Relaxed structures from a DFT study of P on N's site in BN (F-43m); neutral

They can include metastable forms, forms that only their symmetry keeps from distorting, and reference structures, such as a clean host or a free molecule. Many lattices were held, and may come from another functional.

A supercell with the defect (32 B, 31 N and 1 P atoms), relaxed in r2SCAN:
64
Lattice="0 7.2267 0 -7.2267 0 0 0 0 7.2267" pbc="T T T"
B -3.594 3.632 0
B -1.824 5.403 0
P -6.324 0.902 0.904
N -2.711 0.902 0.904
N -4.477 2.75 0.899
N -0.945 2.75 0.91
N -6.324 4.516 0.904
N -2.711 4.516 0.904
N -4.477 6.282 0.91
N -0.945 6.282 0.899
B -3.602 1.812 1.81
B -5.415 3.625 1.81
B -1.824 3.632 1.805
B -3.594 5.403 1.805
B -0.003 5.411 1.81
B -1.816 7.224 1.81
B -0.114 1.922 1.92
B -5.304 7.113 1.92
N -2.713 2.714 2.716
N -4.513 4.513 2.716
N -0.909 4.518 2.716
N -2.709 6.318 2.716
N -4.477 0.897 2.752
N -0.945 0.908 2.752
N -6.33 2.75 2.752
N -6.319 6.282 2.752
B -3.594 0.002 3.63
B -5.415 1.812 3.623
B -1.824 1.807 3.63
B -7.225 3.632 3.63
B -3.612 3.615 3.613
B -5.42 5.403 3.63
B -1.806 5.421 3.613
B -0.003 7.224 3.623
N -6.324 0.902 4.518
N -2.711 0.902 4.518
N -4.513 2.714 4.515
N -0.909 2.714 4.52
N -6.324 4.516 4.518
N -2.711 4.516 4.518
N -4.513 6.318 4.52
N -0.909 6.318 4.515
B -1.824 0.002 5.401
B -3.594 1.807 5.401
B -0.003 1.812 5.409
B -5.42 3.632 5.401
B -1.806 3.615 5.419
B -7.225 5.403 5.401
B -3.612 5.421 5.419
B -5.415 7.224 5.409
N -4.477 0.908 6.284
N -0.945 0.897 6.284
N -6.319 2.75 6.284
N -2.709 2.714 6.32
N -4.513 4.518 6.32
N -0.909 4.513 6.32
N -6.33 6.282 6.284
N -2.713 6.318 6.32
B -5.304 1.922 7.111
B -0.114 7.113 7.111
B -1.816 1.812 7.222
B -0.003 3.625 7.222
B -5.415 5.411 7.222
B -3.602 7.224 7.222

A supercell with the defect (108 B, 107 N and 1 P atoms), relaxed in r2SCAN:
216
Lattice="0 10.84 0 -10.84 0 0 0 0 10.84" pbc="T T T"
B -5.414 5.426 -0.001
B -3.619 7.221 -0.001
P -9.937 0.903 0.903
N -6.319 0.903 0.903
N -2.715 0.903 0.903
N -4.517 2.713 0.903
N -8.084 2.756 0.897
N -0.95 2.756 0.909
N -9.937 4.521 0.903
N -6.308 4.532 0.903
N -2.725 4.532 0.904
N -8.127 6.323 0.903
N -4.517 6.323 0.903
N -0.906 6.323 0.903
N -9.937 8.126 0.903
N -6.308 8.115 0.904
N -2.725 8.115 0.903
N -8.084 9.89 0.909
N -4.517 9.934 0.903
N -0.95 9.89 0.897
B -7.211 1.811 1.811
B -3.617 1.81 1.81
B -9.029 3.629 1.811
B -5.415 3.619 1.809
B -1.834 3.641 1.808
B -7.221 5.425 1.809
B -3.619 5.426 1.807
B -0.003 5.423 1.81
B -9.03 7.223 1.81
B -5.414 7.221 1.807
B -1.812 7.222 1.808
B -7.199 9.006 1.808
B -3.618 9.028 1.808
B -0.004 9.017 1.811
B -5.417 10.837 1.81
B -1.823 10.836 1.811
B -0.118 1.925 1.925
B -8.915 10.722 1.925
N -4.517 0.903 2.713
N -6.317 2.714 2.714
N -2.722 2.717 2.717
N -8.126 4.523 2.714
N -4.518 4.52 2.713
N -0.91 4.528 2.717
N -9.937 6.323 2.713
N -6.32 6.322 2.713
N -2.714 6.324 2.713
N -8.123 8.118 2.717
N -4.516 8.126 2.713
N -0.907 8.123 2.714
N -6.312 9.93 2.717
N -2.717 9.933 2.714
N -8.084 0.897 2.756
N -0.95 0.909 2.756
N -9.943 2.756 2.756
N -9.931 9.89 2.756
B -7.199 -0.001 3.64
B -9.029 1.811 3.629
B -5.415 1.809 3.619
B -1.834 1.808 3.64
B -7.224 3.616 3.616
B -3.618 3.618 3.618
B -0.001 3.641 3.64
B -9.031 5.425 3.619
B -5.419 5.421 3.616
B -1.811 5.425 3.618
B -7.222 7.222 3.618
B -3.614 7.226 3.616
B -0.002 7.222 3.619
B -9.032 9.006 3.64
B -5.415 9.029 3.618
B -1.809 9.031 3.616
B -3.618 10.838 3.619
B -0.004 10.836 3.629
N -9.937 0.903 4.521
N -6.308 0.903 4.532
N -2.725 0.904 4.532
N -8.126 2.714 4.524
N -4.518 2.713 4.52
N -0.91 2.717 4.528
N -9.937 4.532 4.532
N -6.322 4.518 4.518
N -2.713 4.52 4.52
N -8.127 6.322 4.52
N -4.517 6.323 4.519
N -0.906 6.324 4.52
N -9.936 8.115 4.532
N -6.32 8.127 4.52
N -2.712 8.128 4.518
N -8.123 9.93 4.528
N -4.516 9.934 4.52
N -0.907 9.933 4.524
B -5.414 -0.001 5.426
B -7.221 1.809 5.425
B -3.619 1.808 5.426
B -0.003 1.81 5.423
B -9.031 3.619 5.425
B -5.419 3.616 5.421
B -1.811 3.618 5.425
B -7.224 5.421 5.421
B -3.614 5.421 5.421
B -0.001 5.426 5.426
B -9.032 7.221 5.426
B -5.419 7.226 5.421
B -1.809 7.226 5.421
B -7.222 9.029 5.425
B -3.614 9.031 5.421
B -0.002 9.028 5.425
B -9.03 10.837 5.423
B -1.812 10.838 5.425
N -8.127 0.903 6.323
N -4.517 0.903 6.323
N -0.906 0.903 6.323
N -9.937 2.713 6.323
N -6.32 2.713 6.323
N -2.714 2.713 6.324
N -8.127 4.52 6.323
N -4.517 4.518 6.323
N -0.906 4.52 6.324
N -9.937 6.323 6.323
N -6.322 6.323 6.323
N -2.712 6.323 6.323
N -8.127 8.126 6.324
N -4.517 8.128 6.323
N -0.906 8.126 6.323
N -9.937 9.934 6.323
N -6.32 9.934 6.324
N -2.714 9.934 6.323
B -3.619 -0.001 7.221
B -9.03 1.81 7.223
B -5.414 1.808 7.221
B -1.812 1.809 7.222
B -7.222 3.618 7.222
B -3.614 3.616 7.226
B -0.002 3.619 7.222
B -9.032 5.426 7.221
B -5.419 5.421 7.225
B -1.809 5.421 7.226
B -7.224 7.226 7.226
B -3.614 7.226 7.225
B -0.001 7.221 7.221
B -9.031 9.028 7.222
B -5.419 9.031 7.226
B -1.811 9.029 7.222
B -7.221 10.838 7.222
B -0.003 10.837 7.223
N -9.937 0.903 8.126
N -6.308 0.904 8.115
N -2.725 0.903 8.115
N -8.123 2.717 8.118
N -4.516 2.713 8.126
N -0.907 2.714 8.123
N -9.936 4.532 8.115
N -6.32 4.52 8.127
N -2.712 4.518 8.128
N -8.127 6.324 8.126
N -4.517 6.323 8.128
N -0.906 6.322 8.126
N -9.937 8.115 8.115
N -6.322 8.128 8.128
N -2.713 8.127 8.127
N -8.126 9.933 8.123
N -4.518 9.934 8.126
N -0.91 9.93 8.118
B -1.834 -0.001 9.006
B -7.2 1.808 9.006
B -3.618 1.809 9.028
B -0.004 1.811 9.017
B -9.032 3.641 9.006
B -5.415 3.618 9.029
B -1.809 3.616 9.03
B -7.222 5.425 9.029
B -3.614 5.421 9.031
B -0.002 5.425 9.028
B -9.031 7.222 9.028
B -5.419 7.226 9.031
B -1.811 7.222 9.029
B -7.224 9.031 9.03
B -3.618 9.029 9.029
B -0.001 9.006 9.006
B -9.029 10.836 9.017
B -5.415 10.838 9.028
N -8.084 0.909 9.891
N -4.517 0.903 9.934
N -0.95 0.897 9.89
N -6.312 2.717 9.93
N -2.717 2.714 9.933
N -9.931 2.756 9.891
N -8.123 4.528 9.93
N -4.516 4.52 9.934
N -0.907 4.523 9.933
N -9.937 6.323 9.934
N -6.32 6.324 9.934
N -2.714 6.322 9.934
N -8.126 8.123 9.933
N -4.518 8.126 9.934
N -0.91 8.118 9.93
N -9.943 9.89 9.89
N -6.317 9.933 9.933
N -2.722 9.93 9.93
B -8.915 1.925 10.722
B -0.118 10.722 10.722
B -5.417 1.81 10.837
B -1.823 1.811 10.836
B -7.199 3.641 10.839
B -3.618 3.619 10.838
B -0.004 3.629 10.836
B -9.03 5.423 10.837
B -1.812 5.425 10.838
B -7.221 7.222 10.838
B -0.003 7.223 10.837
B -9.029 9.017 10.836
B -5.415 9.028 10.838
B -1.834 9.006 10.839
B -7.211 10.836 10.836
B -3.617 10.837 10.837

A supercell with the defect (32 B, 31 N and 1 P atoms), relaxed in HSE06 with r2SCAN's correction to the forces for the k-mesh:
64
Lattice="0 7.1949 0 -7.1949 0 0 0 0 7.1949" pbc="T T T"
P -6.296 0.899 0.9
N -2.699 0.898 0.9
N -4.457 2.738 0.895
N -0.941 2.738 0.906
N -6.296 4.496 0.9
N -2.699 4.496 0.9
N -4.457 6.254 0.906
N -0.941 6.254 0.895
B -3.587 1.803 1.801
B -5.392 3.608 1.801
B -1.816 3.617 1.798
B -3.578 5.379 1.798
B -0.003 5.388 1.801
B -1.807 7.192 1.801
B -0.116 1.917 1.915
B -5.278 7.079 1.915
N -4.457 0.893 2.739
N -0.941 0.904 2.739
N -6.302 2.738 2.739
N -2.701 2.702 2.704
N -4.493 4.493 2.704
N -0.905 4.498 2.704
N -6.291 6.254 2.739
N -2.697 6.29 2.704
B -3.578 0.001 3.615
B -5.392 1.803 3.606
B -1.816 1.799 3.615
B -7.194 3.617 3.615
B -3.596 3.599 3.597
B -5.395 5.379 3.615
B -1.798 5.397 3.597
B -0.003 7.192 3.606
N -6.296 0.898 4.498
N -2.699 0.898 4.498
N -4.493 2.702 4.495
N -0.905 2.702 4.5
N -6.296 4.496 4.498
N -2.699 4.496 4.498
N -4.493 6.29 4.5
N -0.905 6.29 4.495
B -1.816 0.001 5.377
B -3.578 1.799 5.377
B -0.003 1.803 5.386
B -5.395 3.617 5.377
B -1.798 3.599 5.395
B -7.194 5.379 5.377
B -3.596 5.397 5.395
B -5.392 7.192 5.386
N -4.457 0.904 6.256
N -0.941 0.893 6.256
N -6.291 2.738 6.256
N -2.697 2.702 6.292
N -4.493 4.498 6.292
N -0.905 4.493 6.292
N -6.302 6.254 6.256
N -2.701 6.29 6.292
B -5.278 1.917 7.076
B -0.116 7.079 7.077
B -1.807 1.803 7.19
B -3.578 3.617 7.194
B -0.003 3.608 7.19
B -5.392 5.387 7.19
B -1.816 5.379 7.194
B -3.587 7.192 7.19

A supercell with the defect (32 B, 31 N and 1 P atoms), relaxed in PBEsol with r2SCAN's correction to the forces for the k-mesh:
64
Lattice="0 7.2134 0 -7.2134 0 0 0 0 7.2134" pbc="T T T"
P -6.312 0.901 0.902
N -2.706 0.901 0.903
N -4.469 2.745 0.898
N -0.943 2.745 0.908
N -6.313 4.507 0.903
N -2.706 4.507 0.903
N -4.469 6.27 0.908
N -0.943 6.27 0.898
B -3.596 1.808 1.806
B -5.405 3.617 1.806
B -1.821 3.626 1.802
B -3.587 5.393 1.802
B -0.003 5.402 1.806
B -1.811 7.211 1.806
B -0.117 1.923 1.921
B -5.291 7.096 1.921
N -4.469 0.896 2.747
N -0.943 0.905 2.747
N -6.318 2.745 2.747
N -2.708 2.709 2.711
N -4.505 4.505 2.711
N -0.907 4.51 2.711
N -6.308 6.27 2.747
N -2.704 6.306 2.711
B -3.587 0.001 3.624
B -5.405 1.808 3.615
B -1.821 1.804 3.624
B -7.212 3.626 3.624
B -3.605 3.608 3.606
B -5.409 5.393 3.624
B -1.803 5.411 3.606
B -0.003 7.211 3.615
N -6.313 0.901 4.509
N -2.706 0.901 4.509
N -4.505 2.709 4.507
N -0.907 2.709 4.512
N -6.313 4.507 4.509
N -2.706 4.507 4.509
N -4.505 6.306 4.512
N -0.907 6.306 4.507
B -1.821 0.001 5.39
B -3.587 1.804 5.391
B -0.003 1.808 5.4
B -5.409 3.626 5.391
B -1.803 3.608 5.409
B -7.212 5.393 5.39
B -3.605 5.411 5.409
B -5.405 7.211 5.4
N -4.469 0.906 6.272
N -0.943 0.896 6.272
N -6.308 2.745 6.272
N -2.704 2.709 6.308
N -4.505 4.51 6.308
N -0.907 4.505 6.308
N -6.318 6.27 6.272
N -2.708 6.306 6.308
B -5.29 1.923 7.093
B -0.117 7.096 7.094
B -1.812 1.808 7.209
B -3.587 3.626 7.212
B -0.003 3.617 7.209
B -5.405 5.402 7.209
B -1.821 5.393 7.212
B -3.596 7.211 7.209
